Relaxed structures: CaSiN2

Films of CaSiN2 with (110) faces were cut to different thicknesses. Each has the bulk's composition, and bare surfaces. Indices refer to the conventional cell of the ordered crystal (I-42d). The in-plane lattice was held at the bulk's, and all atoms relaxed.

CaSiN2 (I-42d), relaxed in r2SCAN+D3(BJ)-ATM:
{"group": "I-42d", "cell": {"a": 5.224, "c": 6.954}, "sites": [["Ca", "4a", 0, 0, 0], ["N", "8d", 0.1473, 0.25, 0.625], ["Si", "4b", 0, 0, 0.5]]}

The (110) surface of CaSiN2 (I-42d), 3.7 Å film, relaxed in HSE06:
8
Lattice="5.0978 0.0363 0 -0.2812 5.0902 0 0 0 15.5862" pbc="T T F"
Ca 2.123 2.464 6.631
N 4.821 1.717 6.674
N 1.366 4.582 7.187
Si 0.118 0.209 7.268
Si 2.667 0.227 8.318
N 3.915 4.6 8.399
N 2.273 1.699 8.912
Ca 4.672 2.482 8.955

The (110) surface of CaSiN2 (I-42d), 3.7 Å film, relaxed in PBEsol:
8
Lattice="5.0751 0 0 -0.3161 5.0653 0 0 0 15.5862" pbc="T T F"
Ca 2.125 2.437 6.643
N 4.778 1.692 6.681
N 1.319 4.532 7.163
Si 0.106 0.204 7.265
Si 2.644 0.204 8.321
N 3.857 4.532 8.423
N 2.241 1.692 8.905
Ca 4.662 2.437 8.944

The (110) surface of CaSiN2 (I-42d), 3.7 Å film, relaxed in r2SCAN:
8
Lattice="5.0946 0.0216 0 -0.2958 5.0861 0 0 0 15.5862" pbc="T T F"
Ca 2.15 2.465 6.638
N 4.821 1.71 6.668
N 1.329 4.562 7.2
Si 0.098 0.202 7.253
Si 2.645 0.213 8.333
N 3.876 4.572 8.386
N 2.274 1.699 8.918
Ca 4.698 2.475 8.948

The (110) surface of CaSiN2 (I-42d), 3.7 Å film, relaxed in r2SCAN+D3(BJ)-ATM:
8
Lattice="5.0732 0.005 0 -0.311 5.0637 0 0 0 15.5862" pbc="T T F"
Ca 2.158 2.449 6.636
N 4.783 1.688 6.662
Si 0.089 0.199 7.248
N 1.304 4.534 7.193
Si 2.626 0.202 8.338
N 3.84 4.536 8.393
N 2.247 1.685 8.924
Ca 4.695 2.452 8.95

The (110) surface of CaSiN2 (I-42d), 5.5 Å film, relaxed in HSE06:
12
Lattice="5.0978 0.0363 0 -0.2812 5.0902 0 0 0 17.4356" pbc="T T F"
N 4.869 1.702 6.538
Ca 2.285 2.265 6.562
Si 0.095 0.235 7.261
N 1.329 4.541 7.289
N 3.902 4.76 8.487
Ca 0.028 2.725 8.718
Si 2.205 5.042 8.718
N 2.1 1.628 8.949
N 1.76 4.136 10.146
Si 2.637 2.673 10.175
N 4.085 2.439 10.898
Ca 4.526 4.985 10.874

The (110) surface of CaSiN2 (I-42d), 5.5 Å film, relaxed in PBEsol:
12
Lattice="5.0751 0 0 -0.3161 5.0653 0 0 0 17.4356" pbc="T T F"
N 4.853 1.665 6.53
Ca 2.238 2.263 6.562
Si 0.104 0.22 7.253
N 1.305 4.481 7.275
N 3.868 4.707 8.519
Ca -0.019 2.68 8.718
Si 2.161 5.001 8.718
N 2.077 1.621 8.917
Si 2.593 2.65 10.183
N 1.695 4.114 10.161
N 4.055 2.414 10.905
Ca 4.499 4.908 10.873

The (110) surface of CaSiN2 (I-42d), 5.5 Å film, relaxed in r2SCAN:
12
Lattice="5.0946 0.0216 0 -0.2958 5.0861 0 0 0 17.4356" pbc="T T F"
N 4.87 1.687 6.529
Ca 2.271 2.267 6.554
Si 0.094 0.226 7.248
N 1.317 4.528 7.287
N 3.89 4.75 8.492
Ca 0.007 2.708 8.718
Si 2.191 5.032 8.718
N 2.099 1.625 8.944
N 1.742 4.129 10.149
Si 2.619 2.662 10.188
N 4.076 2.433 10.906
Ca 4.52 4.961 10.881

The (110) surface of CaSiN2 (I-42d), 5.5 Å film, relaxed in r2SCAN+D3(BJ)-ATM:
12
Lattice="5.0732 0.005 0 -0.311 5.0637 0 0 0 17.4356" pbc="T T F"
N 4.844 1.66 6.521
Ca 2.256 2.255 6.549
Si 0.096 0.219 7.243
N 1.301 4.499 7.283
N 3.865 4.719 8.5
Ca -0.012 2.685 8.718
Si 2.166 5.003 8.718
N 2.088 1.617 8.936
Si 2.594 2.643 10.192
N 1.717 4.108 10.152
N 4.047 2.408 10.915
Ca 4.492 4.926 10.886

The (110) surface of CaSiN2 (I-42d), 7.4 Å film, relaxed in HSE06:
16
Lattice="5.0978 0.0363 0 -0.2812 5.0902 0 0 0 19.2849" pbc="T T F"
N 4.938 1.733 6.51
Ca 2.236 2.315 6.61
Si 0.117 0.264 7.25
N 1.312 4.508 7.35
N 3.883 4.821 8.435
Ca -0.109 2.758 8.645
Si 2.205 5.038 8.77
N 1.994 1.596 9.051
N 1.853 4.141 10.234
Si 2.346 2.493 10.515
Ca 0.032 0.213 10.64
N 4.023 2.276 10.85
N 1.453 1.963 11.935
Si -0.023 2.81 12.035
Ca 2.095 4.86 12.675
N 4.797 4.278 12.774

The (110) surface of CaSiN2 (I-42d), 7.4 Å film, relaxed in PBEsol:
16
Lattice="5.0751 0 0 -0.3161 5.0653 0 0 0 19.2849" pbc="T T F"
N 4.918 1.698 6.499
Ca 2.198 2.314 6.611
Si 0.121 0.253 7.239
N 1.283 4.454 7.34
N 3.841 4.759 8.454
Ca -0.149 2.718 8.638
Si 2.157 5.002 8.771
N 1.971 1.596 9.024
N 1.813 4.128 10.261
Si 2.315 2.469 10.514
Ca 0.009 0.185 10.647
N 3.999 2.227 10.831
N 1.441 1.921 11.945
Si -0.037 2.786 12.046
Ca 2.04 4.847 12.674
N 4.76 4.231 12.786

The (110) surface of CaSiN2 (I-42d), 7.4 Å film, relaxed in r2SCAN:
16
Lattice="5.0946 0.0216 0 -0.2958 5.0861 0 0 0 19.2849" pbc="T T F"
N 4.933 1.716 6.499
Ca 2.227 2.316 6.604
Si 0.113 0.254 7.232
N 1.298 4.5 7.348
N 3.868 4.803 8.432
Ca -0.128 2.739 8.641
Si 2.19 5.034 8.768
N 1.999 1.602 9.044
N 1.851 4.145 10.241
Si 2.338 2.491 10.517
Ca 0.019 0.196 10.644
N 4.015 2.26 10.853
N 1.446 1.957 11.937
Si -0.035 2.797 12.053
Ca 2.08 4.859 12.681
N 4.785 4.259 12.786

The (110) surface of CaSiN2 (I-42d), 7.4 Å film, relaxed in r2SCAN+D3(BJ)-ATM:
16
Lattice="5.0732 0.005 0 -0.311 5.0637 0 0 0 19.2849" pbc="T T F"
N 4.902 1.691 6.492
Ca 2.217 2.306 6.601
Si 0.112 0.248 7.227
N 1.281 4.474 7.344
N 3.839 4.768 8.437
Ca -0.144 2.717 8.641
Si 2.164 5.006 8.768
N 1.986 1.594 9.039
N 1.831 4.126 10.246
Si 2.319 2.474 10.516
Ca 0.012 0.185 10.644
N 3.995 2.236 10.848
N 1.436 1.942 11.941
Si -0.044 2.78 12.058
Ca 2.062 4.838 12.684
N 4.746 4.223 12.793

The (110) surface of CaSiN2 (I-42d), 9.2 Å film, relaxed in HSE06:
20
Lattice="5.0978 0.0363 0 -0.2812 5.0902 0 0 0 21.1343" pbc="T T F"
N 4.959 1.742 6.525
Ca 2.228 2.332 6.618
Si 0.153 0.263 7.24
N 1.353 4.52 7.332
N 3.92 4.822 8.427
Ca -0.133 2.713 8.695
Si 2.24 5.031 8.762
N 1.964 1.565 9.103
N 1.908 4.124 10.203
Ca 0.129 0.137 10.567
Si 2.338 2.489 10.567
N 3.997 2.161 10.931
N 1.439 2.058 12.031
Ca 2.716 0.036 12.439
Si 4.882 2.549 12.373
N 4.569 4.213 12.708
N 4.427 1.632 13.803
Si 0.253 0.169 13.894
Ca 2.189 2.369 14.516
N 1.43 5.058 14.609

The (110) surface of CaSiN2 (I-42d), 9.2 Å film, relaxed in PBEsol:
20
Lattice="5.0751 0 0 -0.3161 5.0653 0 0 0 21.1343" pbc="T T F"
N 4.938 1.708 6.514
Ca 2.203 2.324 6.622
Si 0.157 0.25 7.225
N 1.325 4.469 7.315
N 3.877 4.753 8.437
Ca -0.159 2.675 8.684
Si 2.192 4.992 8.758
N 1.945 1.56 9.079
N 1.862 4.106 10.222
Ca 0.103 0.109 10.567
Si 2.315 2.463 10.567
N 3.982 2.114 10.912
N 1.436 2.039 12.055
Ca 2.68 0.008 12.45
Si 4.845 2.499 12.376
N 4.502 4.166 12.697
N 4.377 1.6 13.82
Si 0.24 0.172 13.91
Ca 2.183 2.343 14.513
N 1.397 5.035 14.62

The (110) surface of CaSiN2 (I-42d), 9.2 Å film, relaxed in r2SCAN:
20
Lattice="5.0946 0.0216 0 -0.2958 5.0861 0 0 0 21.1343" pbc="T T F"
N 4.951 1.726 6.512
Ca 2.225 2.33 6.612
Si 0.146 0.252 7.218
N 1.336 4.512 7.326
N 3.902 4.801 8.419
Ca -0.145 2.696 8.687
Si 2.222 5.026 8.757
N 1.972 1.57 9.095
N 1.899 4.125 10.206
Ca 0.11 0.117 10.567
Si 2.337 2.488 10.567
N 3.999 2.152 10.928
N 1.444 2.066 12.039
Ca 2.7 0.024 12.447
Si 4.878 2.531 12.378
N 4.549 4.193 12.715
N 4.42 1.615 13.809
Si 0.242 0.161 13.916
Ca 2.187 2.366 14.523
N 1.414 5.049 14.622

The (110) surface of CaSiN2 (I-42d), 9.2 Å film, relaxed in r2SCAN+D3(BJ)-ATM:
20
Lattice="5.0732 0.005 0 -0.311 5.0637 0 0 0 21.1343" pbc="T T F"
N 4.92 1.701 6.507
Ca 2.22 2.318 6.611
Si 0.144 0.246 7.214
N 1.319 4.487 7.322
N 3.872 4.762 8.423
Ca -0.155 2.675 8.688
Si 2.196 4.997 8.757
N 1.962 1.562 9.091
N 1.877 4.105 10.209
Ca 0.099 0.106 10.567
Si 2.321 2.471 10.567
N 3.98 2.129 10.925
N 1.437 2.056 12.043
Ca 2.68 0.012 12.446
Si 4.851 2.503 12.378
N 4.511 4.161 12.712
N 4.396 1.596 13.813
Si 0.237 0.159 13.921
Ca 2.175 2.36 14.523
N 1.391 5.016 14.627
